Relaxed structures: BaAl2Sn2

Films of BaAl2Sn2 with (100) faces were cut to different thicknesses. Each has the bulk's composition, and bare surfaces. The in-plane lattice was held at the bulk's, and all atoms relaxed.

BaAl2Sn2 (P4/nmm), relaxed in r2SCAN+SOC:
{"group": "P4/nmm", "origin": 2, "cell": {"a": 5.112, "c": 10.555}, "sites": [["Al", "2a", 0.25, 0.75, 0], ["Al", "2c", 0.25, 0.25, 0.383], ["Ba", "2c", 0.25, 0.25, 0.7501], ["Sn", "2b", 0.25, 0.75, 0.5], ["Sn", "2c", 0.25, 0.25, 0.1218]]}

The (100) surface of BaAl2Sn2 (P4/nmm), 5.1 Å film, relaxed in r2SCAN:
10
Lattice="5.1119 0 0 0 10.5639 0 0 0 15.5313" pbc="T T F"
Sn 0 5.273 6.305
Al 0 10.556 6.401
Ba 2.556 2.663 6.496
Al 2.556 6.528 6.625
Sn 2.556 9.28 6.639
Sn 0 1.284 8.892
Al 0 4.035 8.906
Ba 0 7.901 9.035
Al 2.556 0.008 9.13
Sn 2.556 5.291 9.226

The (100) surface of BaAl2Sn2 (P4/nmm), 5.1 Å film, relaxed in PBEsol:
10
Lattice="5.0632 0 0 0 10.4349 0 0 0 15.5313" pbc="T T F"
Sn 0 5.166 6.312
Al 0 0.028 6.405
Ba 2.532 2.624 6.574
Al 2.532 6.433 6.604
Sn 2.532 9.176 6.611
Sn 0 1.259 8.92
Al 0 4.002 8.927
Ba 0 7.811 8.957
Al 2.532 10.407 9.126
Sn 2.532 5.268 9.219

The (100) surface of BaAl2Sn2 (P4/nmm), 5.1 Å film, relaxed in r2SCAN+SOC:
10
Lattice="5.1118 0 0 0 10.5552 0 0 0 15.5313" pbc="T T F"
Sn 0 5.27 6.304
Al 0 10.55 6.396
Ba 2.556 2.658 6.497
Al 2.556 6.522 6.63
Sn 2.556 9.273 6.644
Sn 0 1.282 8.888
Al 0 4.033 8.901
Ba 0 7.898 9.035
Al 2.556 0.006 9.135
Sn 2.556 5.285 9.227

The (100) surface of BaAl2Sn2 (P4/nmm), 7.6 Å film, relaxed in r2SCAN:
15
Lattice="5.1119 0 0 0 10.5639 0 0 0 18.0626" pbc="T T F"
Sn 0 5.279 6.434
Al 0 0.008 6.524
Al 2.556 6.542 6.541
Ba 2.556 2.605 6.636
Sn 2.556 9.308 6.555
Sn 0 1.331 9.031
Al 0 4.074 9.031
Sn 2.556 5.26 9.031
Ba 0 7.872 9.031
Al 2.556 10.511 9.031
Ba 2.556 2.605 11.427
Al 0 0.008 11.539
Al 2.556 6.542 11.522
Sn 2.556 9.308 11.507
Sn 0 5.279 11.629

The (100) surface of BaAl2Sn2 (P4/nmm), 7.6 Å film, relaxed in PBEsol:
15
Lattice="5.0632 0 0 0 10.4349 0 0 0 18.0626" pbc="T T F"
Al 0 0.019 6.541
Sn 0 5.194 6.453
Al 2.532 6.458 6.537
Sn 2.532 9.202 6.549
Ba 2.532 2.569 6.704
Sn 0 1.31 9.031
Al 0 4.022 9.031
Sn 2.532 5.218 9.031
Ba 0 7.787 9.031
Al 2.532 10.374 9.031
Ba 2.532 2.569 11.359
Al 0 0.019 11.521
Al 2.532 6.458 11.526
Sn 2.532 9.202 11.514
Sn 0 5.194 11.609

The (100) surface of BaAl2Sn2 (P4/nmm), 7.6 Å film, relaxed in r2SCAN+SOC:
15
Lattice="5.1118 0 0 0 10.5552 0 0 0 18.0626" pbc="T T F"
Sn 0 5.275 6.432
Al 0 0.009 6.522
Al 2.556 6.535 6.542
Ba 2.556 2.603 6.635
Sn 2.556 9.299 6.557
Sn 0 1.331 9.031
Al 0 4.073 9.031
Sn 2.556 5.254 9.031
Ba 0 7.864 9.031
Al 2.556 10.503 9.031
Ba 2.556 2.603 11.427
Al 0 0.009 11.541
Al 2.556 6.535 11.521
Sn 2.556 9.299 11.505
Sn 0 5.275 11.631

The (100) surface of BaAl2Sn2 (P4/nmm), 10.1 Å film, relaxed in r2SCAN:
20
Lattice="5.1119 0 0 0 10.5639 0 0 0 20.5939" pbc="T T F"
Sn 0 5.273 6.399
Al 0 0.008 6.518
Ba 2.556 2.587 6.63
Al 2.556 6.547 6.623
Sn 2.556 9.282 6.588
Al 0 4.013 8.948
Al 2.556 10.548 9.018
Sn 0 1.291 9.089
Sn 2.556 5.282 9.111
Ba 0 7.937 9.123
Ba 2.556 2.627 11.471
Sn 0 5.282 11.483
Sn 2.556 9.273 11.505
Al 0 0.016 11.576
Al 2.556 6.551 11.646
Sn 0 1.282 14.006
Al 0 4.017 13.971
Ba 0 7.977 13.964
Al 2.556 10.556 14.076
Sn 2.556 5.291 14.195

The (100) surface of BaAl2Sn2 (P4/nmm), 10.1 Å film, relaxed in PBEsol:
20
Lattice="5.0632 0 0 0 10.4349 0 0 0 20.5939" pbc="T T F"
Sn 0 5.2 6.431
Al 0 0.033 6.545
Al 2.532 6.464 6.629
Sn 2.532 9.182 6.575
Ba 2.532 2.559 6.717
Al 0 3.964 8.957
Al 2.532 10.412 9.012
Sn 0 1.272 9.11
Sn 2.532 5.229 9.116
Ba 0 7.849 9.136
Ba 2.532 2.586 11.458
Sn 0 5.206 11.478
Sn 2.532 9.163 11.484
Al 0 0.023 11.582
Al 2.532 6.471 11.637
Ba 0 7.876 13.877
Sn 0 1.253 14.019
Al 0 3.971 13.965
Al 2.532 10.402 14.049
Sn 2.532 5.235 14.163

The (100) surface of BaAl2Sn2 (P4/nmm), 10.1 Å film, relaxed in r2SCAN+SOC:
20
Lattice="5.1118 0 0 0 10.5552 0 0 0 20.5939" pbc="T T F"
Sn 0 5.27 6.397
Al 0 0.008 6.519
Ba 2.556 2.586 6.628
Al 2.556 6.541 6.623
Sn 2.556 9.275 6.591
Al 0 4.012 8.946
Al 2.556 10.542 9.02
Sn 0 1.291 9.09
Sn 2.556 5.277 9.11
Ba 0 7.928 9.122
Ba 2.556 2.628 11.472
Sn 0 5.278 11.484
Sn 2.556 9.264 11.504
Al 0 0.014 11.574
Al 2.556 6.543 11.648
Sn 0 1.281 14.003
Al 0 4.014 13.971
Ba 0 7.97 13.965
Al 2.556 10.547 14.075
Sn 2.556 5.285 14.197
